Crystal record: YIr5 (P6/mmm)

YIr5 was derived from ThIr5 (P6/mmm) by replacing Th by Y.

Method
Structure relaxed by r2SCAN in our DFT code. Also run on that structure: LDA (VASP). Relaxed separately: PBEsol (our DFT code) and the machine-learned potential MACE-MPA-0.

Computing times, on virtual CPUs of a shared Intel Xeon (Granite Rapids) server
Method | k-points | One run
r2SCAN (our DFT code) | 8×8×9 | 72 s on 1 CPU
r2SCAN (VASP) | 8×8×9 | not given
PBEsol (our DFT code) | 8×8×9 | 39 s on 1 CPU
LDA (VASP) | 8×8×9 | not given
r2SCAN+SOC (our DFT code) | 8×8×9 | 72 s on 6 CPUs
MACE-MPA-0 | n/a | under 1 s on 1 CPU
One run is the wall time to compute the 6-atom cell from scratch, at fixed geometry with those k-points, plus any analysis of its bands, orbitals and charges, which differs between methods.

A machine-learned potential finds that this structure, once disturbed, distorts and gains at least 74 meV per atom. The density of states is a broadened average over interpolated bands, and can be 20% or more from the value at the Fermi level itself.

Structure
The crystal is hexagonal (P6/mmm). Its primitive cell in extended XYZ format, in Å:
6
Lattice="5.2503 0 0 -2.6251 4.5469 0 0 0 4.3185" pbc="T T T"
Ir 0 3.031 0
Ir 2.625 1.516 0
Ir 2.625 0 2.159
Ir 1.313 2.273 2.159
Ir -1.313 2.273 2.159
Y 0 0 0

Stability
At 0 K, r2SCAN finds it unstable, with imaginary vibration at the zone centre (down to 45i cm⁻¹).

Properties
Property | r2SCAN | PBEsol | MACE-MPA-0 | LDA
Formation energy (eV/atom) | −0.302 | −0.217 | −0.261 | n/a
Volume per atom (Å³) | 17.18 | 16.94 | 17.57 | n/a
Bulk modulus (GPa) | n/a | 260 | 239 | n/a
Density of states at E_F (states/eV per atom) | 1.18 | 1.25 | n/a | 1.28
Shear modulus (GPa) | n/a | 115 | 84 | n/a
Debye temperature from elasticity (K) | n/a | 335 | 290 | n/a
Highest phonon at Γ (cm⁻¹) | 214 | 222 | 192 | n/a

It has no band gap in r2SCAN, and the states at the Fermi level are mainly Ir d.